TiPdS4 (P2/m)

TiPdS4 was derived from HfPdTe4 (P2/m; itself made from PdTe2 by substitution) by replacing Te by S, then replacing Hf by Ti.

Structure relaxed by rVV10 in a DFT program. Also run on that structure: the hybrid HSEsol.

Computing times, on virtual CPUs of a shared Intel Xeon (Granite Rapids) server
Method | k-points | One run
rVV10 | 6×9×6 | 56 s on 1 CPU
HSEsol | 4×5×3 | 2 min on 2 CPUs
One run is the wall time to compute the 6-atom cell from scratch, at fixed geometry with those k-points, plus any analysis of its bands, orbitals and charges, which differs between methods.

A machine-learned potential finds that this structure, once disturbed, distorts and gains at least 13 meV per atom. The HSEsol k-mesh misses a band edge, which was reached by a step of 0.08 eV along the rVV10 bands. The formation energy's elemental references include the S8 molecule. The geometry comes from the rVV10 functional, which tends to make lattice constants too large, by up to about 3%.

The crystal is monoclinic, P2/m (No. 10), with a = 5.533 Å, b = 3.525 Å, c = 5.961 Å, β = 90.9°. Its sites are Pd 1f (0, 1/2, 1/2); S 2n (0.257, 1/2, 0.165), 2m (0.249, 0, 0.666); Ti 1a (0, 0, 0). Ti has 6 S at 2.44 to 2.46 Å; Pd has 6 S at 2.44 to 2.47 Å.

Band gap (eV): rVV10 gives 0.00, HSEsol gives 0.39
Formation energy (eV/atom): rVV10 gives −0.817
Volume per atom (Å³): rVV10 gives 19.38
Bulk modulus (GPa): rVV10 gives 43
Shear modulus (GPa): rVV10 gives 22
Highest TO phonon at Γ (cm⁻¹): rVV10 gives 318

It has no band gap in rVV10.

At 0 K, rVV10 finds it unstable, with imaginary vibration at the zone centre (down to 142i cm⁻¹).